Crystal record: Rb2TiBr4Cl2 (I4/mmm)

Rb2TiBr4Cl2 was built from Rb2TiBr6 (Fm-3m) by replacing 33.3% of the Br by Cl in an ordered pattern.

Method
HSE06: hybrid DFT (VASP), gave the structure
r2SCAN: meta-GGA DFT (VASP), relaxed for itself
PET-OMat-S+D3(BJ): machine-learned potential, relaxed for itself
rSCAN: meta-GGA DFT (Quantum ESPRESSO), at the HSE06 geometry

Computing times, on virtual CPUs of a shared AMD EPYC server
Method | k-points | One run
HSE06 (VASP) | 2×2×2 | not given
r2SCAN (VASP) | 4×4×4 | not given
rSCAN (Quantum ESPRESSO) | 4×4×4 | 7.4 min on 2 CPUs
DD-r2SCANH (VASP) | 3×3×3 | not given
PET-OMat-S+D3(BJ) | n/a | under 1 s on 1 CPU
One run is the wall time to compute the 9-atom cell from scratch, at fixed geometry with those k-points, plus any analysis of its bands, orbitals and charges, which differs between methods. One run of DD-r2SCANH (VASP) leaves out the run for its permittivity. Semilocal runs correct the energies, forces and stresses of HSE06 (VASP) for a coarse k-mesh, and a single run's time leaves them out.

The formation energy's elemental references include the Br2 molecule. The HSE06 k-mesh is coarse, which can put its gap about 0.05 eV off.

Properties
Property | HSE06 | r2SCAN | PET-OMat-S+D3(BJ) | rSCAN
Band gap (eV) | 2.72 | 1.72 | n/a | 1.82
Formation energy (eV/atom) | −1.775 | −1.927 | −1.879 | n/a
Volume per atom (Å³) | 32.45 | 31.10 | 30.45 | n/a

In HSE06 the gap is nearly direct; the valence edge is mainly Br p; the conduction edge is mainly Ti d. The hybrid DD-r2SCANH in the program VASP disagrees on the band gap, giving 3.91 eV.

Stability
At 0 K, HSE06 finds a vibration that is very soft or unstable.

Structure
data_Rb2TiBr4Cl2
_symmetry_space_group_name_H-M 'I4/mmm'
_symmetry_Int_Tables_number 139
_cell_length_a 7.517
_cell_length_b 7.517
_cell_length_c 10.338
_cell_angle_alpha 90
_cell_angle_beta 90
_cell_angle_gamma 90
loop_
_atom_site_label
_atom_site_fract_x
_atom_site_fract_y
_atom_site_fract_z
Ti1 0 0 0
Br1 0.2369 0.2369 0
Cl1 0 0 0.2242
Rb1 0 0.5 0.25

Ti has 4 Br at 2.52 and 2 Cl at 2.32 Å.